Relaxed structures: BN

A uniaxial stress strained BN along [001]. Positive strain is tensile. The atoms and the rest of the lattice relaxed, so that the only stress is the imposed one.

BN (F-43m), relaxed in AM05 (VASP):
{"group": "F-43m", "cell": {"a": 3.606}, "sites": [["B", "4a", 0, 0, 0], ["N", "4c", 0.25, 0.25, 0.25]]}

BN (F-43m), relaxed in TM (VASP):
{"group": "F-43m", "cell": {"a": 3.609}, "sites": [["B", "4a", 0, 0, 0], ["N", "4c", 0.25, 0.25, 0.25]]}

BN (F-43m), relaxed in HISS (our DFT code):
{"group": "F-43m", "cell": {"a": 3.583}, "sites": [["B", "4a", 0, 0, 0], ["N", "4d", 0.25, 0.25, 0.75]]}

BN (F-43m), +1.2% uniaxial strain along [001], relaxed in HSE06 (our DFT code):
{"group": "I-4m2", "cell": {"a": 2.538, "c": 3.639}, "sites": [["B", "2a", 0, 0, 0], ["N", "2d", 0, 0.5, 0.75]]}

BN (F-43m), +1.2% uniaxial strain along [001], relaxed in AM05 (VASP):
{"group": "I-4m2", "cell": {"a": 2.544, "c": 3.649}, "sites": [["B", "2a", 0, 0, 0], ["N", "2d", 0, 0.5, 0.75]]}

BN (F-43m), +1.2% uniaxial strain along [001], relaxed in TM (VASP):
{"group": "I-4m2", "cell": {"a": 2.546, "c": 3.652}, "sites": [["B", "2a", 0, 0, 0], ["N", "2d", 0, 0.5, 0.75]]}

BN (F-43m), +1.2% uniaxial strain along [001], relaxed in HISS (our DFT code):
{"group": "I-4m2", "cell": {"a": 2.528, "c": 3.626}, "sites": [["B", "2a", 0, 0, 0], ["N", "2d", 0, 0.5, 0.75]]}

BN (F-43m), +1.2% uniaxial strain along [001], relaxed in PBEsol+D3 (SIESTA):
{"group": "I-4m2", "cell": {"a": 2.545, "c": 3.651}, "sites": [["B", "2a", 0, 0, 0], ["N", "2d", 0, 0.5, 0.75]]}

BN (F-43m), +2.4% uniaxial strain along [001], relaxed in HSE06 (our DFT code):
{"group": "I-4m2", "cell": {"a": 2.533, "c": 3.682}, "sites": [["B", "2a", 0, 0, 0], ["N", "2d", 0, 0.5, 0.75]]}

BN (F-43m), +2.4% uniaxial strain along [001], relaxed in AM05 (VASP):
{"group": "I-4m2", "cell": {"a": 2.539, "c": 3.692}, "sites": [["B", "2a", 0, 0, 0], ["N", "2d", 0, 0.5, 0.75]]}

BN (F-43m), +2.4% uniaxial strain along [001], relaxed in TM (VASP):
{"group": "I-4m2", "cell": {"a": 2.541, "c": 3.695}, "sites": [["B", "2a", 0, 0, 0], ["N", "2d", 0, 0.5, 0.75]]}

BN (F-43m), +2.4% uniaxial strain along [001], relaxed in HISS (our DFT code):
{"group": "I-4m2", "cell": {"a": 2.523, "c": 3.669}, "sites": [["B", "2a", 0, 0, 0], ["N", "2d", 0, 0.5, 0.75]]}

BN (F-43m), +2.4% uniaxial strain along [001], relaxed in PBEsol+D3 (SIESTA):
{"group": "I-4m2", "cell": {"a": 2.54, "c": 3.694}, "sites": [["B", "2a", 0, 0, 0], ["N", "2d", 0, 0.5, 0.75]]}

BN (F-43m), +3.6% uniaxial strain along [001], relaxed in HSE06 (our DFT code):
{"group": "I-4m2", "cell": {"a": 2.528, "c": 3.726}, "sites": [["B", "2a", 0, 0, 0], ["N", "2d", 0, 0.5, 0.75]]}

BN (F-43m), +3.6% uniaxial strain along [001], relaxed in AM05 (VASP):
{"group": "I-4m2", "cell": {"a": 2.535, "c": 3.736}, "sites": [["B", "2a", 0, 0, 0], ["N", "2d", 0, 0.5, 0.75]]}

BN (F-43m), +3.6% uniaxial strain along [001], relaxed in TM (VASP):
{"group": "I-4m2", "cell": {"a": 2.536, "c": 3.739}, "sites": [["B", "2a", 0, 0, 0], ["N", "2d", 0, 0.5, 0.75]]}

BN (F-43m), +3.6% uniaxial strain along [001], relaxed in HISS (our DFT code):
{"group": "I-4m2", "cell": {"a": 2.519, "c": 3.712}, "sites": [["B", "2a", 0, 0, 0], ["N", "2d", 0, 0.5, 0.75]]}

BN (F-43m), +3.6% uniaxial strain along [001], relaxed in PBEsol+D3 (SIESTA):
{"group": "I-4m2", "cell": {"a": 2.535, "c": 3.737}, "sites": [["B", "2a", 0, 0, 0], ["N", "2d", 0, 0.5, 0.75]]}

BN (F-43m), +3.6% uniaxial strain along [001], other dimensions held, relaxed in HSE06 (our DFT code):
{"group": "I-4m2", "cell": {"a": 2.543, "c": 3.726}, "sites": [["B", "2a", 0, 0, 0], ["N", "2d", 0, 0.5, 0.75]]}

BN (F-43m), +3.6% uniaxial strain along [001], other dimensions held, relaxed in AM05 (VASP):
{"group": "I-4m2", "cell": {"a": 2.55, "c": 3.736}, "sites": [["B", "2a", 0, 0, 0], ["N", "2d", 0, 0.5, 0.75]]}

BN (F-43m), +3.6% uniaxial strain along [001], other dimensions held, relaxed in TM (VASP):
{"group": "I-4m2", "cell": {"a": 2.552, "c": 3.739}, "sites": [["B", "2a", 0, 0, 0], ["N", "2d", 0, 0.5, 0.75]]}

BN (F-43m), +3.6% uniaxial strain along [001], other dimensions held, relaxed in HISS (our DFT code):
{"group": "I-4m2", "cell": {"a": 2.533, "c": 3.712}, "sites": [["B", "2a", 0, 0, 0], ["N", "2d", 0, 0.5, 0.75]]}

BN (F-43m), +3.6% uniaxial strain along [001], other dimensions held, relaxed in PBEsol+D3 (SIESTA):
{"group": "I-4m2", "cell": {"a": 2.551, "c": 3.737}, "sites": [["B", "2a", 0, 0, 0], ["N", "2d", 0, 0.5, 0.75]]}
